Relaxed structures: Ti4InGeN2

Films of Ti4InGeN2 with (11-20) faces were cut to different thicknesses. Each has the bulk's composition, and bare surfaces. Indices refer to the conventional cell of the ordered crystal (P-6m2). The in-plane lattice was held at the bulk's, and all atoms relaxed.

The (11-20) surface of Ti4InGeN2 (P-6m2), 4.5 Å film, relaxed in r2SCAN:
24
Lattice="13.4469 0 0 0 5.2789 0 0 0 16.0245" pbc="T T F"
In 0 2.445 6.368
Ti 2.463 0.728 6.597
Ti 10.984 0.728 6.597
Ge 6.723 1.265 6.627
Ti 4.501 2.735 6.574
Ti 8.945 2.735 6.574
N 3.536 4.416 6.568
N 9.911 4.416 6.568
Ti 4.721 0.003 8.012
Ti 8.726 0.003 8.012
N 3.495 1.731 8.012
N 9.952 1.731 8.012
Ti 2.366 3.51 8.012
Ti 11.081 3.51 8.012
Ge 6.723 3.558 8.012
In 0 5.086 8.012
Ti 2.463 0.728 9.427
Ti 10.984 0.728 9.427
Ge 6.723 1.265 9.397
Ti 4.501 2.735 9.45
Ti 8.945 2.735 9.45
N 3.536 4.416 9.457
N 9.911 4.416 9.457
In 0 2.445 9.656

The (11-20) surface of Ti4InGeN2 (P-6m2), 4.5 Å film, relaxed in PBEsol:
24
Lattice="13.3729 0 0 0 5.2386 0 0 0 16.0245" pbc="T T F"
In 0 2.428 6.381
Ti 2.413 0.71 6.634
Ti 10.96 0.71 6.634
Ti 4.509 2.739 6.627
Ti 8.864 2.739 6.627
N 3.492 4.374 6.555
N 9.881 4.374 6.555
Ge 6.686 1.197 6.666
Ti 4.653 0.022 8.012
Ti 8.72 0.022 8.012
N 3.461 1.729 8.012
N 9.912 1.729 8.012
Ti 2.35 3.48 8.012
Ti 11.023 3.48 8.012
Ge 6.686 3.578 8.012
In 0 5.037 8.012
Ti 2.413 0.71 9.391
Ti 10.96 0.71 9.391
Ge 6.686 1.197 9.358
Ti 4.509 2.739 9.397
Ti 8.864 2.739 9.397
N 3.492 4.374 9.47
N 9.881 4.374 9.47
In 0 2.428 9.643

The (11-20) surface of Ti4InGeN2 (P-6m2), 6.0 Å film, relaxed in r2SCAN:
32
Lattice="13.4469 0 0 0 5.2789 0 0 0 17.5367" pbc="T T F"
Ge 6.723 1.247 6.275
In 0 2.443 6.442
Ti 4.583 2.734 6.499
Ti 8.864 2.734 6.499
Ti 2.524 0.742 6.588
Ti 10.923 0.742 6.588
N 3.57 4.413 6.595
N 9.877 4.413 6.595
Ge 6.723 3.476 7.784
In 0 5.096 7.907
Ti 4.79 0.05 7.952
Ti 8.657 0.05 7.952
N 3.618 1.78 7.994
N 9.829 1.78 7.994
Ti 2.47 3.506 8.047
Ti 10.977 3.506 8.047
Ti 2.47 0.866 9.49
Ti 10.977 0.866 9.49
N 3.618 4.42 9.542
N 9.829 4.42 9.542
In 0 2.457 9.63
Ti 4.79 2.689 9.585
Ti 8.657 2.689 9.585
Ge 6.723 0.836 9.753
N 3.57 1.774 10.942
N 9.877 1.774 10.942
Ti 2.524 3.381 10.949
Ti 10.923 3.381 10.949
Ti 4.583 0.095 11.038
Ti 8.864 0.095 11.038
In 0 5.082 11.095
Ge 6.723 3.887 11.262

The (11-20) surface of Ti4InGeN2 (P-6m2), 6.0 Å film, relaxed in PBEsol:
32
Lattice="13.3729 0 0 0 5.2386 0 0 0 17.5367" pbc="T T F"
Ge 6.686 1.178 6.396
In 0 2.442 6.444
Ti 4.567 2.721 6.545
Ti 8.806 2.721 6.545
Ti 2.484 0.734 6.608
Ti 10.889 0.734 6.608
N 3.527 4.375 6.596
N 9.846 4.375 6.596
Ge 6.686 3.508 7.815
In 0 5.07 7.915
Ti 4.712 0.043 7.982
Ti 8.661 0.043 7.982
N 3.563 1.763 7.998
N 9.81 1.763 7.998
Ti 2.435 3.474 8.047
Ti 10.938 3.474 8.047
Ti 2.435 0.854 9.49
Ti 10.938 0.854 9.49
N 3.563 4.382 9.539
N 9.81 4.382 9.539
In 0 2.45 9.621
Ti 4.712 2.663 9.555
Ti 8.661 2.663 9.555
Ge 6.686 0.889 9.721
N 3.527 1.756 10.941
N 9.846 1.756 10.941
Ti 2.484 3.353 10.929
Ti 10.889 3.353 10.929
Ti 4.567 0.101 10.991
Ti 8.806 0.101 10.991
Ge 6.686 3.797 11.141
In 0 5.062 11.093

The (11-20) surface of Ti4InGeN2 (P-6m2), 7.6 Å film, relaxed in r2SCAN:
40
Lattice="13.4469 0 0 0 5.2789 0 0 0 19.0489" pbc="T T F"
In 0 2.504 6.329
Ge 6.723 1.184 6.482
Ti 2.501 0.752 6.562
Ti 10.946 0.752 6.562
Ti 4.568 2.725 6.552
Ti 8.879 2.725 6.552
N 3.537 4.401 6.579
N 9.91 4.401 6.579
Ge 6.723 3.538 7.84
In 0 5.159 7.844
Ti 4.71 0.025 7.974
Ti 8.737 0.025 7.974
N 3.519 1.756 8.004
N 9.928 1.756 8.004
Ti 2.394 3.494 7.978
Ti 11.053 3.494 7.978
Ti 2.437 0.849 9.524
Ti 11.01 0.849 9.524
Ge 6.723 1.003 9.524
In 0 2.572 9.524
Ti 4.634 2.658 9.524
Ti 8.813 2.658 9.524
N 3.539 4.402 9.524
N 9.908 4.402 9.524
N 3.519 1.756 11.045
N 9.928 1.756 11.045
Ti 4.71 0.025 11.074
Ti 8.737 0.025 11.074
Ti 2.394 3.494 11.071
Ti 11.053 3.494 11.071
Ge 6.723 3.538 11.209
In 0 5.159 11.205
Ti 2.501 0.752 12.487
Ti 10.946 0.752 12.487
Ti 4.568 2.725 12.497
Ti 8.879 2.725 12.497
N 3.537 4.401 12.47
N 9.91 4.401 12.47
Ge 6.723 1.184 12.567
In 0 2.504 12.72

The (11-20) surface of Ti4InGeN2 (P-6m2), 7.6 Å film, relaxed in PBEsol:
40
Lattice="13.3729 0 0 0 5.2386 0 0 0 19.0489" pbc="T T F"
In 0 2.5 6.345
Ge 6.686 1.131 6.544
Ti 2.474 0.745 6.585
Ti 10.899 0.745 6.585
Ti 4.556 2.709 6.593
Ti 8.817 2.709 6.593
N 3.508 4.365 6.589
N 9.865 4.365 6.589
Ge 6.686 3.529 7.883
In 0 5.128 7.857
Ti 4.656 0.027 8.001
Ti 8.717 0.027 8.001
N 3.488 1.745 8.012
N 9.885 1.745 8.012
Ti 2.374 3.464 7.991
Ti 10.999 3.464 7.991
Ti 2.41 0.849 9.524
Ti 10.963 0.849 9.524
Ge 6.686 0.99 9.524
In 0 2.555 9.524
Ti 4.595 2.637 9.524
Ti 8.778 2.637 9.524
N 3.494 4.364 9.524
N 9.878 4.364 9.524
Ti 4.656 0.027 11.048
Ti 8.717 0.027 11.048
N 3.488 1.745 11.037
N 9.885 1.745 11.037
Ti 2.374 3.464 11.058
Ti 10.999 3.464 11.058
Ge 6.686 3.529 11.166
In 0 5.128 11.192
Ti 2.474 0.745 12.464
Ti 10.899 0.745 12.464
Ge 6.686 1.131 12.505
Ti 4.556 2.709 12.456
Ti 8.817 2.709 12.456
N 3.508 4.365 12.46
N 9.865 4.365 12.46
In 0 2.5 12.704
